Relaxed structures: PtAu3

Films of PtAu3 with (110) faces were cut to different thicknesses. Each has the bulk's composition, and bare surfaces. Indices refer to the conventional cell of the ordered crystal (P4/mmm). On the cubic axes of the simpler crystal in which Pt and Au aren't told apart, (110) is of the type {100}. The in-plane lattice was held at the bulk's, and all atoms relaxed.

PtAu3 (P4/mmm), relaxed in r2SCAN (VASP):
{"group": "P4/mmm", "cell": {"a": 2.896, "c": 8.084}, "sites": [["Au", "1b", 0, 0, 0.5], ["Au", "2h", 0.5, 0.5, 0.2436], ["Pt", "1a", 0, 0, 0]]}

PtAu3 (P4/mmm), relaxed in PBEsol (GPAW):
{"group": "P4/mmm", "cell": {"a": 2.879, "c": 8.05}, "sites": [["Au", "1b", 0, 0, 0.5], ["Au", "2h", 0.5, 0.5, 0.2434], ["Pt", "1a", 0, 0, 0]]}

The (110) surface of PtAu3 (P4/mmm), 4.1 Å film, relaxed in r2SCAN (VASP):
8
Lattice="8.084 0 0 0 4.0958 0 0 0 15.036" pbc="T T F"
Au 1.998 0 6.447
Au 6.086 0 6.447
Au 4.042 2.048 6.511
Pt 0 2.048 6.649
Pt 0 0 8.387
Au 4.042 0 8.525
Au 1.998 2.048 8.589
Au 6.086 2.048 8.589

The (110) surface of PtAu3 (P4/mmm), 4.1 Å film, relaxed in PBEsol (GPAW):
8
Lattice="8.0504 0 0 0 4.0718 0 0 0 15.036" pbc="T T F"
Au 1.983 0 6.46
Au 6.067 0 6.46
Au 4.025 2.036 6.517
Pt 0 2.036 6.645
Pt 0 0 8.391
Au 4.025 0 8.519
Au 1.983 2.036 8.576
Au 6.067 2.036 8.576

The (110) surface of PtAu3 (P4/mmm), 6.1 Å film, relaxed in r2SCAN (VASP):
12
Lattice="8.084 0 0 0 4.0958 0 0 0 17.072" pbc="T T F"
Au 4.042 2.048 6.449
Au 1.937 0 6.451
Au 6.147 0 6.451
Pt 0 2.048 6.701
Pt 0 0 8.536
Au 4.042 0 8.536
Au 2.082 2.048 8.536
Au 6.002 2.048 8.536
Pt 0 2.048 10.371
Au 1.937 0 10.621
Au 6.147 0 10.621
Au 4.042 2.048 10.623

The (110) surface of PtAu3 (P4/mmm), 6.1 Å film, relaxed in PBEsol (GPAW):
12
Lattice="8.0504 0 0 0 4.0718 0 0 0 17.072" pbc="T T F"
Au 1.932 0 6.468
Au 6.119 0 6.468
Au 4.025 2.036 6.46
Pt 0 2.036 6.703
Pt 0 0 8.536
Au 4.025 0 8.536
Au 2.064 2.036 8.536
Au 5.986 2.036 8.536
Pt 0 2.036 10.369
Au 1.932 0 10.604
Au 6.119 0 10.604
Au 4.025 2.036 10.612

The (110) surface of PtAu3 (P4/mmm), 8.1 Å film, relaxed in r2SCAN (VASP):
16
Lattice="8.084 0 0 0 4.0958 0 0 0 19.1079" pbc="T T F"
Au 4.042 2.048 6.447
Au 1.938 0 6.462
Au 6.146 0 6.462
Pt 0 2.048 6.691
Au 4.042 0 8.476
Au 2.039 2.048 8.536
Au 6.045 2.048 8.536
Pt 0 0 8.58
Pt 0 2.048 10.528
Au 2.039 0 10.572
Au 6.045 0 10.572
Au 4.042 2.048 10.632
Pt 0 0 12.417
Au 1.938 2.048 12.646
Au 6.146 2.048 12.646
Au 4.042 0 12.661

The (110) surface of PtAu3 (P4/mmm), 8.1 Å film, relaxed in PBEsol (GPAW):
16
Lattice="8.0504 0 0 0 4.0718 0 0 0 19.1079" pbc="T T F"
Au 1.933 0 6.484
Au 6.118 0 6.484
Au 4.025 2.036 6.468
Pt 0 2.036 6.695
Au 4.025 0 8.487
Au 2.021 2.036 8.542
Au 6.03 2.036 8.542
Pt 0 0 8.577
Pt 0 2.036 10.531
Au 2.021 0 10.566
Au 6.03 0 10.566
Au 4.025 2.036 10.621
Pt 0 0 12.413
Au 4.025 0 12.64
Au 1.933 2.036 12.624
Au 6.118 2.036 12.624
